Relaxed structures: Ni5AgIn6

The amount of Cd in Ni5AgIn6 was varied, by putting it in place of one In atom (next to 2 Ag and 4 Ni) in cells of 24 and 12 atoms. In each cell the atoms and the lattice relaxed.

Ni5AgIn6 (Pmmm), relaxed in revTPSS (VASP):
{"group": "Pmmm", "cell": {"a": 4.352, "b": 5.378, "c": 9.001}, "sites": [["Ag", "1c", 0, 0, 0.5], ["In", "1a", 0, 0, 0], ["In", "1g", 0, 0.5, 0.5], ["In", "2s", 0.5, 0, 0.3054], ["In", "2t", 0.5, 0.5, 0.1664], ["Ni", "1e", 0, 0.5, 0], ["Ni", "4u", 0, 0.2576, 0.2441]]}

Cd substituting for In (next to 2 Ag and 4 Ni) in Ni5AgIn6 (Pmmm), 8.33% Cd, relaxed in PBE (VASP):
{"group": "Fmmm", "cell": {"a": 8.845, "b": 10.931, "c": 18.426}, "sites": [["Ag", "8h", 0, 0.2492, 0.5], ["Cd", "4b", 0, 0, 0.5], ["In", "4a", 0, 0, 0], ["In", "8c", 0, 0.25, 0.25], ["In", "16j", 0.25, 0.25, 0.0971], ["In", "16n", 0.2496, 0, 0.3335], ["Ni", "8i", 0, 0, 0.2499], ["Ni", "16m", 0, 0.1211, 0.1281], ["Ni", "16m", 0, 0.1225, 0.3704]]}

Cd substituting for In (next to 2 Ag and 4 Ni) in Ni5AgIn6 (Pmmm), 16.7% Cd, relaxed in PBE (VASP):
12
Lattice="4.4211 0 0 0 5.4813 0 0 0 9.1869" pbc="T T T"
In 0 0 0
Ni 0 2.741 0
In 2.211 2.741 1.552
Ni 0 1.402 2.213
Ni 0 4.079 2.213
In 2.211 0 2.8
Ag 0 0 4.593
Cd 0 2.741 4.593
In 2.211 0 6.387
Ni 0 1.402 6.974
Ni 0 4.079 6.974
In 2.211 2.741 7.635

Cd substituting for In (next to 2 Ag and 4 Ni) in Ni5AgIn6 (Pmmm), 16.7% Cd, relaxed in revTPSS (VASP):
12
Lattice="4.3511 0 0 0 5.3766 0 0 0 9.001" pbc="T T T"
In 0 0 0
Ni 0 2.688 0
In 2.176 2.688 1.52
Ni 0 1.377 2.177
Ni 0 4 2.177
In 2.176 0 2.758
Ag 0 0 4.501
Cd 0 2.688 4.501
In 2.176 0 6.243
Ni 0 1.377 6.824
Ni 0 4 6.824
In 2.176 2.688 7.481
